Relaxed structures: NaLaScNbO6

In NaLaScNbO6, one La atom in 4 was replaced by Ca or Ba. All runs used one cell of 40 atoms, in which the atoms and the lattice relaxed.

NaLaScNbO6 (C2/m), relaxed in PBEsol (VASP):
{"group": "C2/m", "cell": {"a": 7.893, "b": 7.992, "c": 7.987, "beta": 90.11}, "sites": [["La", "4h", 0, 0.255, 0.5], ["Na", "4g", 0, 0.2537, 0], ["Nb", "4i", 0.2491, 0.5, 0.2373], ["O", "4i", 0.0063, 0, 0.6816], ["O", "4i", 0.0074, 0.5, 0.2025], ["O", "4i", 0.1862, 0.5, 0.4983], ["O", "4i", 0.1917, 0, 0.9912], ["O", "8j", 0.2488, 0.2433, 0.7213], ["Sc", "4i", 0.248, 0, 0.2451]]}

Ca substituting for La in NaLaScNbO6 (C2/m), 1 in 4, spin-polarized, relaxed in PBEsol (VASP) (doubtful: the cells may differ in a second way, such as a distortion that only some of them made, so their differences needn't come from the stated change):
{"group": "C2", "cell": {"a": 17.823, "b": 7.943, "c": 7.887, "beta": 116.13}, "sites": [["Ca", "2b", 0, 0.4967, 0.5], ["La", "2a", 0, 0.4883, 0], ["La", "2a", 0, 0.9827, 0], ["La", "2b", 0, 0.9997, 0.5], ["Na", "4c", 0.2433, 0.5006, 0.2411], ["Na", "4c", 0.2495, 0.5032, 0.7474], ["Nb", "4c", 0.1306, 0.2506, 0.8771], ["Nb", "4c", 0.1313, 0.7479, 0.3806], ["O", "4c", 0.0007, 0.7386, 0.1907], ["O", "4c", 0.0017, 0.2687, 0.6943], ["O", "4c", 0.0915, 0.2281, 0.0857], ["O", "4c", 0.0926, 0.7317, 0.5845], ["O", "4c", 0.1053, 0.9943, 0.3765], ["O", "4c", 0.1062, 0.0062, 0.8361], ["O", "4c", 0.1201, 0.5073, 0.3333], ["O", "4c", 0.1203, 0.4931, 0.9088], ["O", "4c", 0.1444, 0.7914, 0.1519], ["O", "4c", 0.1479, 0.2729, 0.6553], ["O", "4c", 0.2454, 0.2366, 0.0492], ["O", "4c", 0.2459, 0.7474, 0.5494], ["Sc", "4c", 0.1266, 0.25, 0.3761], ["Sc", "4c", 0.1279, 0.7477, 0.8761]]}

Ba substituting for La in NaLaScNbO6 (C2/m), 1 in 4, spin-polarized, relaxed in PBEsol (VASP):
{"group": "C2", "cell": {"a": 17.882, "b": 8.016, "c": 7.925, "beta": 116.23}, "sites": [["Ba", "2b", 0, 0.4992, 0.5], ["La", "2a", 0, 0.4941, 0], ["La", "2a", 0, 0.9906, 0], ["La", "2b", 0, 0.0037, 0.5], ["Na", "4c", 0.246, 0.4994, 0.2442], ["Na", "4c", 0.2489, 0.4996, 0.7455], ["Nb", "4c", 0.1315, 0.7506, 0.3782], ["Nb", "4c", 0.1322, 0.2485, 0.8829], ["O", "4c", 0.001, 0.7416, 0.1902], ["O", "4c", 0.0014, 0.2475, 0.7031], ["O", "4c", 0.0921, 0.2395, 0.087], ["O", "4c", 0.0967, 0.7594, 0.5886], ["O", "4c", 0.107, 0.9954, 0.3624], ["O", "4c", 0.1081, 0.0059, 0.8531], ["O", "4c", 0.1176, 0.5084, 0.3465], ["O", "4c", 0.1176, 0.4912, 0.8925], ["O", "4c", 0.1454, 0.2574, 0.6544], ["O", "4c", 0.1473, 0.778, 0.1537], ["O", "4c", 0.2459, 0.7482, 0.5485], ["O", "4c", 0.2462, 0.2372, 0.0518], ["Sc", "4c", 0.1275, 0.7495, 0.8777], ["Sc", "4c", 0.128, 0.2488, 0.3759]]}
